Relaxed structures: WMoTiC3

In WMoTiC3, every Mo atom was replaced by V or Ta. Each began in the structure of WMoTiC3, and the atoms and the lattice relaxed within its symmetry.

WMoTiC3 (P-6), relaxed in BEEF-vdW (VASP):
{"group": "P-6", "cell": {"a": 5.106, "c": 2.814}, "sites": [["C", "3k", 0.0016, 0.3418, 0.5], ["Mo", "1e", "2/3", "1/3", 0], ["Ti", "1a", 0, 0, 0], ["W", "1c", "1/3", "2/3", 0]]}

WMoTiC3 (P-6), relaxed in AM05 (VASP):
{"group": "P-6", "cell": {"a": 5.047, "c": 2.788}, "sites": [["C", "3k", 0.0008, 0.3416, 0.5], ["Mo", "1e", "2/3", "1/3", 0], ["Ti", "1a", 0, 0, 0], ["W", "1c", "1/3", "2/3", 0]]}

WMoTiC3 (P-6), relaxed in r2SCAN+rVV10 (VASP):
{"group": "P-6", "cell": {"a": 5.088, "c": 2.796}, "sites": [["C", "3k", 0.0015, 0.3422, 0.5], ["Mo", "1e", "2/3", "1/3", 0], ["Ti", "1a", 0, 0, 0], ["W", "1c", "1/3", "2/3", 0]]}

WMoTiC3 (P-6), relaxed in HISS (our DFT code):
{"group": "P-6", "cell": {"a": 5.052, "c": 2.768}, "sites": [["C", "3k", 0.0008, 0.3422, 0.5], ["Mo", "1e", "2/3", "1/3", 0], ["Ti", "1a", 0, 0, 0], ["W", "1c", "1/3", "2/3", 0]]}

WMoTiC3 (P-6), relaxed in rev-vdW-DF2 (CP2K):
{"group": "P-6", "cell": {"a": 5.091, "c": 2.809}, "sites": [["C", "3k", 0.0032, 0.3425, 0.5], ["Mo", "1e", "2/3", "1/3", 0], ["Ti", "1a", 0, 0, 0], ["W", "1c", "1/3", "2/3", 0]]}

WVTiC3 (P-6), spin-polarized, relaxed in PBEsol (our DFT code):
{"group": "P-6", "cell": {"a": 5.012, "c": 2.744}, "sites": [["C", "3k", 0.349, 0.0042, 0.5], ["Ti", "1a", 0, 0, 0], ["V", "1e", "2/3", "1/3", 0], ["W", "1c", "1/3", "2/3", 0]]}

WVTiC3 (P-6), spin-polarized, relaxed in AM05 (VASP):
{"group": "P-6", "cell": {"a": 5.005, "c": 2.743}, "sites": [["C", "3k", 0.3492, 0.0044, 0.5], ["Ti", "1a", 0, 0, 0], ["V", "1e", "2/3", "1/3", 0], ["W", "1c", "1/3", "2/3", 0]]}

WVTiC3 (P-6), spin-polarized, relaxed in HSE06 (our DFT code):
{"group": "P-6", "cell": {"a": 5.048, "c": 2.74}, "sites": [["C", "3k", 0.0011, 0.3449, 0.5], ["Ti", "1a", 0, 0, 0], ["V", "1e", "2/3", "1/3", 0], ["W", "1c", "1/3", "2/3", 0]]}

WTaTiC3 (P-6), relaxed in PBEsol (our DFT code):
{"group": "P-6", "cell": {"a": 5.141, "c": 2.811}, "sites": [["C", "3k", 0.011, 0.3463, 0.5], ["Ta", "1e", "2/3", "1/3", 0], ["Ti", "1a", 0, 0, 0], ["W", "1c", "1/3", "2/3", 0]]}

WTaTiC3 (P-6), relaxed in BEEF-vdW (VASP):
{"group": "P-6", "cell": {"a": 5.193, "c": 2.835}, "sites": [["C", "3k", 0.0107, 0.3466, 0.5], ["Ta", "1e", "2/3", "1/3", 0], ["Ti", "1a", 0, 0, 0], ["W", "1c", "1/3", "2/3", 0]]}

WTaTiC3 (P-6), relaxed in AM05 (VASP):
{"group": "P-6", "cell": {"a": 5.134, "c": 2.81}, "sites": [["C", "3k", 0.0111, 0.3463, 0.5], ["Ta", "1e", "2/3", "1/3", 0], ["Ti", "1a", 0, 0, 0], ["W", "1c", "1/3", "2/3", 0]]}

WTaTiC3 (P-6), relaxed in r2SCAN+rVV10 (VASP):
{"group": "P-6", "cell": {"a": 5.176, "c": 2.816}, "sites": [["C", "3k", 0.011, 0.3471, 0.5], ["Ta", "1e", "2/3", "1/3", 0], ["Ti", "1a", 0, 0, 0], ["W", "1c", "1/3", "2/3", 0]]}

WTaTiC3 (P-6), relaxed in HSE06 (our DFT code):
{"group": "P-6", "cell": {"a": 5.164, "c": 2.804}, "sites": [["C", "3k", 0.0118, 0.3473, 0.5], ["Ta", "1e", "2/3", "1/3", 0], ["Ti", "1a", 0, 0, 0], ["W", "1c", "1/3", "2/3", 0]]}

WTaTiC3 (P-6), relaxed in HISS (our DFT code):
{"group": "P-6", "cell": {"a": 5.153, "c": 2.789}, "sites": [["C", "3k", 0.012, 0.3475, 0.5], ["Ta", "1e", "2/3", "1/3", 0], ["Ti", "1a", 0, 0, 0], ["W", "1c", "1/3", "2/3", 0]]}

WTaTiC3 (P-6), relaxed in rev-vdW-DF2 (CP2K):
{"group": "P-6", "cell": {"a": 5.17, "c": 2.823}, "sites": [["C", "3k", 0.0103, 0.3474, 0.5], ["Ta", "1e", "2/3", "1/3", 0], ["Ti", "1a", 0, 0, 0], ["W", "1c", "1/3", "2/3", 0]]}
